Relaxed structures: MgY2O4

Hydrostatic pressure was applied to MgY2O4. The atoms and the lattice relaxed at each pressure.

MgY2O4 (I4/mmm), at 2 GPa, relaxed in r2SCAN (VASP):
{"group": "I4/mmm", "cell": {"a": 3.745, "c": 11.737}, "sites": [["Mg", "2a", 0, 0, 0], ["O", "4c", 0, 0.5, 0], ["O", "4e", 0, 0, 0.1807], ["Y", "4e", 0, 0, 0.364]]}

MgY2O4 (I4/mmm), at 2 GPa, relaxed in PBEsol (GPAW):
{"group": "I4/mmm", "cell": {"a": 3.737, "c": 11.644}, "sites": [["Mg", "2a", 0, 0, 0], ["O", "4c", 0, 0.5, 0], ["O", "4e", 0, 0, 0.1814], ["Y", "4e", 0, 0, 0.3642]]}

MgY2O4 (I4/mmm), at 4 GPa, relaxed in r2SCAN (VASP):
{"group": "I4/mmm", "cell": {"a": 3.729, "c": 11.704}, "sites": [["Mg", "2a", 0, 0, 0], ["O", "4c", 0, 0.5, 0], ["O", "4e", 0, 0, 0.1805], ["Y", "4e", 0, 0, 0.364]]}

MgY2O4 (I4/mmm), at 4 GPa, relaxed in PBEsol (GPAW):
{"group": "I4/mmm", "cell": {"a": 3.72, "c": 11.612}, "sites": [["Mg", "2a", 0, 0, 0], ["O", "4c", 0, 0.5, 0], ["O", "4e", 0, 0, 0.1811], ["Y", "4e", 0, 0, 0.3642]]}

MgY2O4 (I4/mmm), at 8 GPa, relaxed in r2SCAN (VASP):
{"group": "I4/mmm", "cell": {"a": 3.7, "c": 11.643}, "sites": [["Mg", "2a", 0, 0, 0], ["O", "4c", 0, 0.5, 0], ["O", "4e", 0, 0, 0.1801], ["Y", "4e", 0, 0, 0.364]]}

MgY2O4 (I4/mmm), at 8 GPa, relaxed in PBEsol (GPAW):
{"group": "I4/mmm", "cell": {"a": 3.689, "c": 11.551}, "sites": [["Mg", "2a", 0, 0, 0], ["O", "4c", 0, 0.5, 0], ["O", "4e", 0, 0, 0.1807], ["Y", "4e", 0, 0, 0.3643]]}
